Trigonal NiY2TiO6 from first principles

This crystal was built from MgY2GeO6 (R-3) by replacing Mg by Ni, then replacing Ge by Ti.

Method
HSE06: hybrid DFT (our DFT code), gave the structure
r2SCAN: meta-GGA DFT (our DFT code), relaxed for itself
MACE-MPA-0: machine-learned potential, relaxed for itself

Computing times, on virtual CPUs of a shared Intel Xeon server
Method | k-points | One run
HSE06 (our DFT code) | 3×3×3 | 2 min on 1 CPU
r2SCAN (our DFT code) | 6×6×6 | 2.4 min on 1 CPU
r2SCAN+rVV10 (our DFT code) | 6×6×6 | 88 s on 1 CPU
TASK (VASP) | 6×6×6 | not given
PBEsol0 (our DFT code) | 3×3×3 | 1.9 min on 1 CPU
MACE-MPA-0 | n/a | under 1 s on 1 CPU
PBEsol+DMFT (w2dynamics) | 8×8×8 | not given
One run is the wall time to compute the 10-atom cell from scratch, at fixed geometry with those k-points, plus any analysis of its bands, orbitals and charges, which differs between methods. Semilocal runs correct the energies, forces and stresses of HSE06 (our DFT code) and PBEsol0 (our DFT code) for a coarse k-mesh, and a single run's time leaves them out. DMFT's k-points and times are for primitive cells, which can have fewer atoms, and one run covers its bands and all the iterations of its loop.

The HSE06 k-mesh is coarse, which can put its gap about 0.05 eV off. Bulk NiY2TiO6 was computed with parallel spins. At its relaxed geometry under PBEsol, the lower of two antiparallel starts ends about 25 meV per magnetic atom lower, so the moment, gap and stability given are not the ground state's.

Structure
The crystal is trigonal (R-3). Its primitive cell in extended XYZ format, in Å:
10
Lattice="2.7359 1.5796 4.3599 -2.7359 1.5796 4.3599 0 -3.1592 4.3599" pbc="T T T"
O -1.014 -1.209 7.661
O 1.014 1.209 5.418
O 1.554 -0.274 7.661
O -1.554 0.274 5.418
O -0.54 1.483 7.661
O 0.54 -1.483 5.418
Ni 0 0 0
Ti 0 0 6.54
Y 0 0 3.436
Y 0 0 9.643

Properties
Property | Method and value
Band gap (eV) | HSE06 gives 4.28, r2SCAN gives 2.31
Formation energy (eV/atom) | HSE06 gives −3.106, r2SCAN gives −3.163
Spin moment per atom (μB) | HSE06 gives 0.20, r2SCAN gives 0.20
Volume per atom (Å³) | HSE06 gives 11.31, r2SCAN gives 11.21, MACE-MPA-0 gives 11.72

LDA in the program VASP disagrees on the band gap, giving 0.65 eV. PBEsol in our DFT code disagrees on the band gap, giving 0.93 eV. Dynamical mean-field theory (PBEsol+DMFT in w2dynamics; U = 8.9 eV and J = 0.93 eV on Ni d; a static U of 8 eV on O p) describes the paramagnet at 600 K. Such results depend on U and J, and a gap is typically 0.6 eV off. The paramagnet is an insulator, whose states are 46% Ni d just below the gap and 1% just above. It has a gap of about 3.2 eV and unscreened d moments of up to 1.8 μB.

Experiment
A sample of this composition has been made, with a cell that fits Pnma (Gulay et al., 2025).

Stability
At 0 K, HSE06 finds it unstable in this magnetic order.